Relaxed structures: Pt3Ag2

Films of Pt3Ag2 with (001) faces were cut to different thicknesses. Each has the bulk's composition, and bare surfaces. Indices refer to the conventional cell of the ordered crystal (C2/m). On the cubic axes of the simpler crystal in which Ag and Pt aren't told apart, (001) is of the type {210}. The in-plane lattice was held at the bulk's, and all atoms relaxed.

Pt3Ag2 (C2/m), relaxed in PBEsol (VASP):
{"group": "C2/m", "cell": {"a": 8.688, "b": 3.969, "c": 6.172, "beta": 133.08}, "sites": [["Ag", "4i", 0.1976, 0.5, 0.5957], ["Pt", "2b", 0, 0.5, 0], ["Pt", "4i", 0.1077, 0, 0.812]]}

The (001) surface of Pt3Ag2 (C2/m), 4.5 Å film, relaxed in r2SCAN (VASP):
5
Lattice="4.001 0 0 -2.0005 4.3736 0 0 0 16.643" pbc="T T F"
Ag 0 3.619 6.445
Pt 2.001 1.834 7.582
Pt 0 0.134 8.321
Pt 0 2.807 9.06
Ag 2.001 1.023 10.198

The (001) surface of Pt3Ag2 (C2/m), 4.5 Å film, relaxed in PBEsol (VASP):
5
Lattice="3.9688 0 0 -1.9844 4.344 0 0 0 16.643" pbc="T T F"
Ag 0 3.595 6.485
Pt 1.984 1.836 7.572
Pt 0 0.133 8.321
Pt 0 2.775 9.071
Ag 1.984 1.015 10.158

The (001) surface of Pt3Ag2 (C2/m), 9.0 Å film, relaxed in r2SCAN (VASP):
10
Lattice="4.001 0 0 -2.0005 4.3736 0 0 0 21.1493" pbc="T T F"
Ag 0 3.525 6.493
Pt 2.001 1.843 7.55
Pt 0 0.139 8.189
Pt 0 2.756 9.168
Ag 2.001 1.044 10.189
Ag 2.001 3.731 10.96
Pt 0 2.02 11.982
Pt 2.001 0.263 12.96
Pt 2.001 2.933 13.599
Ag 0 1.251 14.657

The (001) surface of Pt3Ag2 (C2/m), 9.0 Å film, relaxed in PBEsol (VASP):
10
Lattice="3.9688 0 0 -1.9844 4.344 0 0 0 21.1493" pbc="T T F"
Ag 0 3.526 6.552
Pt 1.984 1.853 7.572
Pt 0 0.152 8.225
Pt 0 2.74 9.194
Ag 1.984 1.037 10.186
Ag 1.984 3.706 10.963
Pt 0 2.003 11.956
Pt 1.984 0.247 12.924
Pt 1.984 2.89 13.577
Ag 0 1.217 14.597

The (001) surface of Pt3Ag2 (C2/m), 13.5 Å film, relaxed in r2SCAN (VASP):
15
Lattice="4.001 0 0 -2.0005 4.3736 0 0 0 25.6556" pbc="T T F"
Ag 0 3.528 6.457
Pt 2.001 1.848 7.512
Pt 0 0.142 8.151
Pt 0 2.757 9.139
Ag 2.001 1.033 10.133
Ag 2.001 3.704 10.96
Pt 0 2.015 11.976
Pt 2.001 0.268 12.828
Pt 2.001 2.895 13.679
Ag 0 1.205 14.696
Ag 0 3.877 15.522
Pt 2.001 2.153 16.516
Pt 0 0.394 17.504
Pt 0 3.062 18.144
Ag 2.001 1.382 19.199

The (001) surface of Pt3Ag2 (C2/m), 13.5 Å film, relaxed in PBEsol (VASP):
15
Lattice="3.9688 0 0 -1.9844 4.344 0 0 0 25.6556" pbc="T T F"
Ag 0 3.533 6.55
Pt 1.984 1.861 7.569
Pt 0 0.157 8.222
Pt 0 2.747 9.2
Ag 1.984 1.035 10.164
Ag 1.984 3.689 10.989
Pt 0 2.006 11.978
Pt 1.984 0.266 12.828
Pt 1.984 2.871 13.678
Ag 0 1.188 14.667
Ag 0 3.842 15.491
Pt 1.984 2.13 16.456
Pt 0 0.375 17.433
Pt 0 3.016 18.087
Ag 1.984 1.344 19.105
